Crystal record: Ti4WIn3 (P4/mmm)

This crystal was derived from Ti4WZn3 (P4/mmm) by replacing Zn by In.

How was it computed?
Our DFT code relaxed the cell in r2SCAN, with our DFT code's soft PAW datasets, plane waves to 500 eV, Gaussian smearing of 0.1 eV. A copy was also relaxed with PBEsol (our DFT code).

Computing times, on virtual CPUs of a shared AMD EPYC server
Method | k-points | One run
r2SCAN (our DFT code) | 11×11×3 | 53 s on 1 CPU
PBEsol (our DFT code) | 11×11×3 | 40 s on 1 CPU
rMS-RPBEl (VASP) | 11×11×3 | not given
TPSS (VASP) | 11×11×3 | not given
HSE06 (our DFT code) | 9×9×3 | 38 s on 6 CPUs
One run is the wall time to compute the 8-atom cell from scratch, at fixed geometry with those k-points, plus any analysis of its bands, orbitals and charges, which differs between methods.

The resistivity is only the part that phonons cause in a perfect, ordered crystal, by the Boltzmann equation with harmonic phonons and no thermal expansion. In tests, half of 74 compounds measured 1.1 to 2 times r2SCAN's value, or 1.2 to 2.1 times PBEsol's, in part from their defects. A quarter measured more, carbides often several times as much, and a few about a third less than was computed. Spin-orbit coupling is left out, and can matter with W: in tests with Ta, W, Re, Ir and Pt, leaving it out put the resistivity 4 to 36% low. With a mean free path under about 3 nm a real metal's resistivity begins to saturate. That is left out, and may be why PBEsol puts titanium's and vanadium's about 25% high. Vanadium's is 60% high in r2SCAN, which makes its coupling too strong. The mean over directions is the inverse of the mean conductivity, and is near a polycrystal's value.

Where are the atoms?
{"space_group": "P4/mmm (No. 123)", "abc_angstrom": [3.22, 3.22, 14.131], "angles": [90, 90, 90], "sites": [["Ti", "2g", 0, 0, 0.101], ["Ti", "2g", 0, 0, 0.3656], ["In", "1d", 0.5, 0.5, 0.5], ["In", "2h", 0.5, 0.5, 0.2332], ["W", "1c", 0.5, 0.5, 0]]}

What does the calculation predict?
Property | r2SCAN | PBEsol
Formation energy (eV/atom) | −0.202 | −0.183
Volume per atom (Å³) | 18.31 | 17.87
Resistivity from phonons at 300 K (mean over directions), in μΩ cm | 85.8 | 86.1
Bulk modulus (GPa) | n/a | 120

It has no band gap in r2SCAN, and the states at the Fermi level are mainly Ti d. It has none in HSE06 either.

What is known of its stability?
At 0 K, r2SCAN finds no imaginary vibration in a supercell of 256 atoms.